Relaxed structures: YScIn2N4

Films of YScIn2N4 with (010) faces were cut to different thicknesses. Each has the bulk's composition, and bare surfaces. Indices refer to the conventional cell of the ordered crystal (C2/m). On the hexagonal axes of the simpler crystal in which Sc and Y aren't told apart, (010) is of the type {11-20}. The in-plane lattice was held at the bulk's, and all atoms relaxed.

YScIn2N4 (C2/m), relaxed in PBE (VASP):
{"group": "C2/m", "cell": {"a": 10.826, "b": 3.363, "c": 5.844, "beta": 100.2}, "sites": [["In", "4i", 0.248, 0.5, 0.745], ["N", "4i", 0.1196, 0.5, 0.3818], ["N", "4i", 0.1238, 0, 0.8637], ["Sc", "2c", 0, 0, 0.5], ["Y", "2b", 0, 0.5, 0]]}

The (010) surface of YScIn2N4 (C2/m), 5.0 Å film, relaxed in PBE (VASP):
24
Lattice="5.8435 0 0 -1.9172 10.6551 0 0 0 16.3627" pbc="T T F"
Y 0 0 6.509
In 3.914 2.652 6.525
In 0.012 8.004 6.525
N 2.078 1.359 6.604
N -0.003 3.914 6.557
N 3.93 6.742 6.557
N 1.848 9.296 6.604
Sc 1.963 5.328 6.654
Sc 2.922 0 8.181
N 4.892 1.142 8.181
In 1.009 2.648 8.181
N 2.832 4.207 8.181
Y -0.959 5.328 8.181
N 1.095 6.448 8.181
In 2.917 8.007 8.181
N -0.965 9.514 8.181
Sc 1.963 5.328 9.709
N 2.078 1.359 9.759
In 3.914 2.652 9.838
N -0.003 3.914 9.805
N 3.93 6.742 9.805
In 0.012 8.004 9.838
N 1.848 9.296 9.759
Y 0 0 9.854

The (010) surface of YScIn2N4 (C2/m), 6.7 Å film, relaxed in PBE (VASP):
32
Lattice="5.8435 0 0 -1.9172 10.6551 0 0 0 18.044" pbc="T T F"
Y 0 0 6.287
N 2.09 1.353 6.451
N 1.836 9.303 6.451
In 3.952 2.745 6.641
In -0.026 7.91 6.641
N 0.092 4.064 6.682
N 3.834 6.591 6.682
Sc 1.963 5.328 6.881
Sc 2.922 0 7.835
N 4.906 1.192 7.872
In 1.064 2.583 7.948
In 2.862 8.072 7.948
N -0.98 9.463 7.872
N 2.902 4.035 8.242
N 1.024 6.62 8.242
Y -0.959 5.328 8.288
Y 0 0 9.756
N 1.983 1.293 9.802
N 1.943 9.363 9.802
In 3.821 2.744 10.096
In 0.106 7.911 10.096
N -0.021 4.135 10.172
Sc 1.963 5.328 10.209
N 3.947 6.52 10.172
Sc 2.922 0 11.163
N 4.793 1.264 11.362
In 0.933 2.583 11.403
In 2.993 8.073 11.403
N -0.867 9.391 11.362
N 2.795 3.975 11.593
N 1.132 6.68 11.593
Y -0.959 5.328 11.757

The (010) surface of YScIn2N4 (C2/m), 8.4 Å film, relaxed in PBE (VASP):
40
Lattice="5.8435 0 0 -1.9172 10.6551 0 0 0 19.7254" pbc="T T F"
Y 0 0 6.492
N 0.086 4.001 6.548
N 3.841 6.654 6.548
N 2.038 1.327 6.616
In 3.886 2.674 6.585
In 0.04 7.981 6.585
N 1.888 9.328 6.616
Sc 1.963 5.328 6.695
Sc 2.922 0 8.09
N 4.853 1.225 8.088
In 1.001 2.664 8.104
Y -0.959 5.328 8.102
In 2.925 7.992 8.104
N -0.926 9.431 8.088
N 2.87 4.123 8.17
N 1.056 6.532 8.17
Y 0 0 9.863
N 2.017 1.325 9.863
In 3.885 2.63 9.863
N 0.024 3.916 9.863
Sc 1.963 5.328 9.863
N 3.903 6.739 9.863
In 0.041 8.025 9.863
N 1.909 9.33 9.863
Sc 2.922 0 11.635
N 4.853 1.225 11.638
In 1.001 2.664 11.621
N 2.87 4.123 11.555
Y -0.959 5.328 11.623
N 1.056 6.532 11.555
In 2.925 7.992 11.621
N -0.926 9.431 11.638
Sc 1.963 5.328 13.03
N 2.038 1.327 13.11
In 3.886 2.674 13.141
In 0.04 7.981 13.141
N 1.888 9.328 13.11
Y 0 0 13.233
N 0.086 4.001 13.177
N 3.841 6.654 13.177
